Crystal record: TiHfSb (I4/mmm)

This crystal was built from TiTaSb (I4/mmm) by replacing Ta by Hf.

How was it computed?
Structure relaxed by r2SCAN in our DFT code. Relaxed separately: the hybrid HSE06 (our DFT code), PBEsol (our DFT code) and the machine-learned potential PET-MAD-S 1.6.

Computing times, on virtual CPUs of a shared AMD EPYC server
Method | k-points | One run
r2SCAN (our DFT code) | 10×10×10 | 87 s on 1 CPU
r2SCAN (VASP) | 10×10×10 | not given
PBEsol (our DFT code) | 10×10×10 | 59 s on 1 CPU
MS2 (VASP) | 10×10×10 | not given
HSE03 (our DFT code) | 8×8×8 | 67 s on 8 CPUs
HSE06 (our DFT code) | 8×8×8 | 47 s on 8 CPUs
PET-MAD-S 1.6 | n/a | under 1 s on 1 CPU
PBEsol+DMFT (w2dynamics) | 8×8×8 | not given
One run is the wall time to compute the 6-atom cell from scratch, at fixed geometry with those k-points, plus any analysis of its bands, orbitals and charges, which differs between methods. DMFT's k-points and times are for primitive cells, which can have fewer atoms, and one run covers its bands and all the iterations of its loop.

HSE06 tends to make a metal's bands too wide and its moments too large, so a GGA is often nearer to measurement. The density of states is a broadened average over interpolated bands, and can be 20% or more from the value at the Fermi level itself.

What does the calculation predict?
Property | Method and value
Formation energy (eV/atom) | r2SCAN gives −0.446, HSE06 gives −0.426, PBEsol gives −0.433, PET-MAD-S 1.6 gives −0.453
Volume per atom (Å³) | r2SCAN gives 20.72, HSE06 gives 20.58, PBEsol gives 20.12, PET-MAD-S 1.6 gives 20.85
Bulk modulus (GPa) | PBEsol gives 113, PET-MAD-S 1.6 gives 95
Density of states at E_F (states/eV per atom) | r2SCAN gives 0.90, HSE06 gives 0.70, PBEsol gives 0.98
Shear modulus (GPa) | PBEsol gives 30, PET-MAD-S 1.6 gives 40
Debye temperature from elasticity (K) | PBEsol gives 219, PET-MAD-S 1.6 gives 251

It has no band gap in r2SCAN, and the states at the Fermi level are mainly Ti d and Hf d. It has none in HSE03 or HSE06 either. Dynamical mean-field theory (PBEsol+DMFT in w2dynamics; U = 3.7 eV and J = 0.57 eV on Ti d; a static U of 2 eV on Sb p) describes the paramagnet at 600 K. Such results depend on U and J, and some true Mott insulators stay metals. The paramagnet is a Fermi liquid. It has a mass enhancement of 1.2 and no large unscreened d moment.

What is known of its stability?
At 0 K, r2SCAN finds no imaginary vibration at the zone centre, though HSE06 finds almost no stiffness against one strain.

Where are the atoms?
data_TiHfSb
_symmetry_space_group_name_H-M 'I4/mmm'
_symmetry_Int_Tables_number 139
_cell_length_a 4.086
_cell_length_b 4.086
_cell_length_c 14.897
_cell_angle_alpha 90
_cell_angle_beta 90
_cell_angle_gamma 90
loop_
_atom_site_label
_atom_site_fract_x
_atom_site_fract_y
_atom_site_fract_z
Ti1 0 0 0.167
Sb1 0 0 0.3528
Hf1 0 0.5 0